Trigonal NbZr3Ti2N6 from first principles

This crystal was modelled from HfZr3Ti2N6 (P-3m1; itself made from ZrN by substitution) by replacing Hf by Nb.

How was it computed?
We optimised the atoms and lattice with plane-wave r2SCAN in our DFT code, keeping the symmetry. For comparison we relaxed it with the hybrid HSE06 (our DFT code), PBEsol (our DFT code) and the machine-learned potential PET-OMat-S.

Computing times, on virtual CPUs of a shared AMD EPYC server
Method | k-points | One run
r2SCAN (our DFT code) | 11×11×2 | 32 s on 1 CPU
r2SCAN (VASP) | 11×11×2 | not given
PBEsol (our DFT code) | 11×11×2 | 23 s on 1 CPU
r2SCAN+SOC (our DFT code) | 11×11×2 | 91 s on 1 CPU
HSE06 (our DFT code) | 10×10×2 | 41 s on 4 CPUs
HSE12 (our DFT code) | 10×10×2 | 50 s on 4 CPUs
PET-OMat-S | n/a | under 1 s on 1 CPU
One run is the wall time to compute the 12-atom cell from scratch, at fixed geometry with those k-points, plus any analysis of its bands, orbitals and charges, which differs between methods.

HSE06 tends to make a metal's bands too wide and its moments too large, so a GGA is often nearer to measurement. The density of states is a broadened average over interpolated bands, and can be 20% or more from the value at the Fermi level itself.

Where are the atoms?
{"space_group": "P-3m1 (No. 164)", "abc_angstrom": [3.149, 3.149, 15.348], "angles": [90, 90, 120], "sites": [["N", "2c", 0, 0, 0.2575], ["N", "2d", 0.6667, 0.3333, 0.0839], ["N", "2d", 0.3333, 0.6667, 0.4125], ["Ti", "2d", 0.6667, 0.3333, 0.3351], ["Zr", "2d", 0.3333, 0.6667, 0.1702], ["Zr", "1b", 0, 0, 0.5], ["Nb", "1a", 0, 0, 0]]}

What is known of its stability?
At 0 K, PBEsol finds an imaginary vibration in a supercell of 600 atoms, which may only come from too few k-points.

What does the calculation predict?
Property | r2SCAN | HSE06 | PBEsol | PET-OMat-S
Formation energy (eV/atom) | −1.775 | −1.672 | −1.773 | −1.628
Volume per atom (Å³) | 10.98 | 10.79 | 10.75 | 11.12
Bulk modulus (GPa) | n/a | n/a | 283 | 253
Density of states within 0.4 eV of E_F (states/eV per atom) | 0.38 | 0.33 | 0.38 | n/a
Shear modulus (GPa) | n/a | n/a | 169 | 130
Debye temperature from elasticity (K) | n/a | n/a | 735 | 649

It has no band gap in r2SCAN, and the states at the Fermi level are mainly Ti d and Zr d. It has none in HSE06 or HSE12 either.